Relaxed structures: AuSn4

One point defect at a time was put into AuSn4: Au vacancy; Sn interstitial; O interstitial. The perfect cell has 30 atoms. Its lattice was held, and the atoms relaxed.

AuSn4 (C2/c), relaxed in r2SCAN:
{"group": "C2/c", "cell": {"a": 6.585, "b": 11.916, "c": 6.486, "beta": 90.0}, "sites": [["Au", "4e", 0, 0.2495, 0.75], ["Sn", "8f", 0.1671, 0.3816, 0.4157], ["Sn", "8f", 0.1674, 0.119, 0.0853]]}

A neutral Au vacancy in AuSn4 (C2/c), 30-atom cell, relaxed in r2SCAN:
{"group": "C2", "cell": {"a": 14.548, "b": 11.916, "c": 9.243, "beta": 107.65}, "sites": [["Au", "2a", 0, 0.3368, 0], ["Au", "4c", 0.1656, 0.8327, 0.8323], ["Au", "4c", 0.1664, 0.834, 0.3334], ["Sn", "4c", 0.0008, 0.9673, 0.1673], ["Sn", "4c", 0.001, 0.6989, 0.6689], ["Sn", "4c", 0.0532, 0.4485, 0.7545], ["Sn", "4c", 0.0551, 0.2064, 0.2891], ["Sn", "4c", 0.1121, 0.7042, 0.0591], ["Sn", "4c", 0.1138, 0.9668, 0.5574], ["Sn", "4c", 0.155, 0.2158, 0.6638], ["Sn", "4c", 0.16, 0.4579, 0.4949], ["Sn", "4c", 0.1657, 0.2019, 0.0098], ["Sn", "4c", 0.167, 0.4664, 0.1581], ["Sn", "4c", 0.2193, 0.7006, 0.6073], ["Sn", "4c", 0.2233, 0.9635, 0.1091]]}

A neutral Au vacancy in AuSn4 (C2/c), 30-atom cell, relaxed in PBEsol:
{"group": "C2", "cell": {"a": 14.466, "b": 11.747, "c": 9.198, "beta": 107.59}, "sites": [["Au", "2a", 0, 0.337, 0], ["Au", "4c", 0.1661, 0.8324, 0.8318], ["Au", "4c", 0.1666, 0.8337, 0.3328], ["Sn", "4c", 0.0003, 0.968, 0.8335], ["Sn", "4c", 0.0004, 0.7008, 0.3333], ["Sn", "4c", 0.0541, 0.2095, 0.2938], ["Sn", "4c", 0.0543, 0.4521, 0.7605], ["Sn", "4c", 0.1114, 0.7043, 0.0558], ["Sn", "4c", 0.1129, 0.9654, 0.5545], ["Sn", "4c", 0.1566, 0.4553, 0.4964], ["Sn", "4c", 0.158, 0.2129, 0.6668], ["Sn", "4c", 0.164, 0.2025, 0.0068], ["Sn", "4c", 0.1679, 0.4657, 0.1641], ["Sn", "4c", 0.2217, 0.6995, 0.6091], ["Sn", "4c", 0.2239, 0.9628, 0.1106]]}

A neutral Sn interstitial in AuSn4 (C2/c), 30-atom cell, relaxed in r2SCAN:
31
Lattice="-6.5853 0 6.4858 3.2928 -5.9581 6.4859 3.2928 5.9581 6.4859" pbc="T T T"
Sn 1.054 -1.551 2.222
Au -1.19 -0.011 3.159
Sn 0.981 1.502 4.267
Sn -0.908 -2.035 4.925
Sn 2.16 -1.492 5.392
Sn -2.117 1.613 5.408
Au 0.084 0.107 6.648
Sn -4.423 1.515 7.427
Sn 1.11 4.269 7.514
Sn 2.317 1.566 7.574
Sn -2.18 -1.563 7.685
Sn 2.254 -3.818 8.058
Sn -1.214 1.647 8.605
Sn 0.9 -1.374 8.896
Au -3.358 0.082 9.694
Au 3.316 -0.051 9.752
Sn 0.943 1.457 10.636
Sn -2.557 -4.186 10.878
Sn 5.409 -1.682 10.858
Sn -1.254 -1.519 10.909
Sn 4.364 1.521 11.838
Sn -2.246 1.583 11.866
Sn 2.18 -1.523 11.968
Sn -1.068 4.238 12.153
Au -0.018 0.084 12.906
Au -3.277 5.818 12.896
Sn 2.147 1.62 13.896
Sn -2.3 -1.572 14.058
Sn 0.636 -1.758 14.96
Sn -1.147 1.572 15.054
Sn 2.699 -0.103 16.248

A neutral Sn interstitial in AuSn4 (C2/c), 30-atom cell, relaxed in PBEsol:
31
Lattice="-6.5573 0 6.4498 3.277 -5.8734 6.4481 3.277 5.8734 6.4481" pbc="T T T"
Sn 1.008 -1.568 2.252
Au -1.186 0.008 3.169
Sn 0.973 1.528 4.238
Sn -0.926 -2.005 4.928
Sn 2.151 -1.47 5.365
Sn -2.179 1.617 5.359
Au 0.046 0.127 6.558
Sn -4.413 1.478 7.419
Sn 2.293 1.553 7.517
Sn 1.052 4.224 7.499
Sn -2.21 -1.551 7.686
Sn 2.278 -3.766 7.99
Sn -1.191 1.599 8.552
Sn 0.904 -1.337 8.78
Au 3.299 -0.043 9.66
Au -3.358 0.069 9.657
Sn 0.937 1.437 10.576
Sn 5.443 -1.623 10.767
Sn -1.188 -1.508 10.83
Sn -2.54 -4.127 10.87
Sn 4.32 1.473 11.749
Sn -2.263 1.539 11.79
Sn 2.2 -1.491 11.856
Sn -1.074 4.163 12.108
Au -0.004 0.087 12.821
Au -3.288 5.716 12.869
Sn 2.165 1.579 13.842
Sn -2.274 -1.504 13.943
Sn 0.658 -1.75 14.83
Sn -1.089 1.542 14.975
Sn 2.682 -0.125 16.181

A neutral O interstitial in AuSn4 (C2/c), 30-atom cell, relaxed in r2SCAN:
31
Lattice="-6.5853 0 6.4858 3.2928 -5.9581 6.4859 3.2928 5.9581 6.4859" pbc="T T T"
Sn 1.089 -1.474 2.165
Sn -1.049 -1.5 4.305
Sn 1.111 1.581 4.319
Sn 2.257 -1.517 5.431
Sn -2.132 1.572 5.417
Au 0.067 0.015 6.497
Au -6.421 0.088 6.488
Sn -2.17 -1.56 7.543
Sn -4.289 1.633 7.554
Sn 2.26 1.59 7.599
Sn 0.756 4.215 7.666
O -1.146 3.163 8.169
Sn 2.262 -4.42 8.63
Sn 1.167 -1.605 8.693
Sn -0.883 1.22 8.847
Au 0.061 -5.896 9.744
Au 3.379 0.037 9.736
Au -3.302 0.074 9.723
Sn -2.141 -4.314 10.807
Sn -1.095 -1.529 10.857
Sn 1.266 1.615 10.912
Sn 5.355 -1.541 11.116
Sn 2.11 -1.489 11.815
Sn -2.176 1.622 11.95
Sn 4.494 1.605 11.944
Sn -1.039 4.429 11.902
Au -0.009 0.052 13.028
Sn 2.259 1.575 14.045
Sn -2.176 -1.556 14.09
Sn -1.081 1.677 15.18
Sn 0.906 -1.28 15.388

A neutral O interstitial in AuSn4 (C2/c), 30-atom cell, relaxed in PBEsol:
31
Lattice="-6.5573 0 6.4498 3.277 -5.8734 6.4481 3.277 5.8734 6.4481" pbc="T T T"
Sn 1.055 -1.466 2.152
Sn -1.037 -1.472 4.303
Sn 1.081 1.526 4.305
Sn 2.267 -1.502 5.411
Sn -2.132 1.553 5.409
Au 0.067 -0.008 6.482
Au -6.449 0.067 6.456
Sn -2.182 -1.546 7.528
Sn -4.28 1.582 7.529
Sn 2.256 1.563 7.553
Sn 0.86 4.226 7.608
O -1.151 3.134 7.98
Sn 2.253 -4.348 8.589
Sn 1.143 -1.561 8.661
Sn -0.904 1.231 8.781
Au 0.053 -5.805 9.708
Au -3.291 0.037 9.68
Au 3.354 0.047 9.684
Sn -2.157 -4.261 10.771
Sn -1.062 -1.509 10.81
Sn 1.216 1.6 10.836
Sn 5.362 -1.546 10.999
Sn 2.149 -1.456 11.796
Sn -1.031 4.376 11.839
Sn -2.188 1.59 11.863
Sn 4.438 1.578 11.858
Au -0.008 0.07 12.942
Sn -2.17 -1.529 14.025
Sn 2.267 1.547 13.976
Sn -1.059 1.648 15.085
Sn 0.916 -1.255 15.271
